Relaxed structures: BAlN2

Films of BAlN2 with (100) faces were cut to different thicknesses. Each has the bulk's composition, and bare surfaces. Indices refer to the conventional cell of the ordered crystal (Pmn21). The in-plane lattice was held at the bulk's, and all atoms relaxed.

The (100) surface of BAlN2 (Pmn21), 4.2 Å film, relaxed in PBEsol (Quantum ESPRESSO):
12
Lattice="5.0444 0 0 0 4.5016 0 0 0 15.8211" pbc="T T F"
N 0.632 2.655 6.373
Al 0.617 4.49 6.469
N 2.26 0.746 6.656
B 1.933 2.136 6.815
B 2.94 0.08 7.911
N 4.493 0.387 7.911
Al 4.572 2.299 7.911
N 2.761 2.929 7.911
B 1.933 2.136 9.006
N 2.26 0.746 9.166
N 0.632 2.655 9.448
Al 0.617 4.49 9.353

The (100) surface of BAlN2 (Pmn21), 7.1 Å film, relaxed in PBEsol (Quantum ESPRESSO):
20
Lattice="5.0444 0 0 0 4.5016 0 0 0 18.6421" pbc="T T F"
N 0.676 2.663 6.322
Al 0.606 4.481 6.439
N 2.189 0.748 6.814
B 1.924 2.15 6.922
N 4.464 0.387 7.811
Al 4.569 2.281 7.77
B 2.937 0.048 7.958
N 2.774 2.915 7.963
Al 0.508 0.037 9.321
N 2.334 0.642 9.321
B 2.125 2.258 9.321
N 0.584 2.629 9.321
B 2.937 0.048 10.684
N 2.774 2.915 10.679
N 4.464 0.387 10.831
Al 4.569 2.281 10.872
B 1.924 2.15 11.721
N 2.189 0.748 11.828
Al 0.606 4.481 12.203
N 0.676 2.663 12.32

The (100) surface of BAlN2 (Pmn21), 9.9 Å film, relaxed in PBEsol (Quantum ESPRESSO):
28
Lattice="5.0444 0 0 0 4.5016 0 0 0 21.4632" pbc="T T F"
N 0.694 2.669 6.308
Al 0.594 4.484 6.428
N 2.151 0.75 6.89
B 1.921 2.159 6.967
Al 4.566 2.28 7.736
N 4.439 0.392 7.785
B 2.927 0.042 8.003
N 2.784 2.916 8
Al 0.511 0.028 9.267
N 0.598 2.638 9.264
N 2.312 0.64 9.406
B 2.119 2.254 9.394
B 2.957 0.023 10.732
N 4.481 0.389 10.732
Al 4.567 2.27 10.732
N 2.77 2.89 10.732
N 2.312 0.64 12.057
B 2.119 2.254 12.069
Al 0.511 0.028 12.196
N 0.598 2.638 12.2
B 2.927 0.042 13.46
N 2.784 2.916 13.463
N 4.439 0.392 13.678
Al 4.566 2.28 13.727
B 1.921 2.159 14.497
N 2.151 0.75 14.573
Al 0.594 4.484 15.035
N 0.694 2.669 15.155

The (100) surface of BAlN2 (Pmn21), 12.7 Å film, relaxed in PBEsol (Quantum ESPRESSO):
36
Lattice="5.0444 0 0 0 4.5016 0 0 0 24.2842" pbc="T T F"
N 0.698 2.673 6.308
Al 0.586 4.487 6.428
N 2.132 0.752 6.923
B 1.916 2.163 6.988
Al 4.564 2.282 7.731
N 4.425 0.397 7.779
B 2.919 0.041 8.024
N 2.786 2.918 8.017
N 0.602 2.643 9.25
Al 0.504 0.03 9.253
N 2.298 0.64 9.442
B 2.117 2.254 9.423
N 4.468 0.395 10.706
Al 4.566 2.266 10.701
B 2.955 0.016 10.768
N 2.778 2.889 10.765
Al 0.517 0.013 12.142
N 2.302 0.636 12.142
B 2.119 2.253 12.142
N 0.613 2.645 12.142
B 2.955 0.016 13.517
N 2.778 2.889 13.519
N 4.468 0.395 13.578
Al 4.566 2.266 13.584
N 2.298 0.64 14.842
B 2.117 2.254 14.862
Al 0.504 0.03 15.032
N 0.602 2.643 15.035
B 2.919 0.041 16.261
N 2.786 2.918 16.267
N 4.425 0.397 16.505
Al 4.564 2.282 16.553
B 1.916 2.163 17.297
N 2.132 0.752 17.361
Al 0.586 4.487 17.856
N 0.698 2.673 17.976
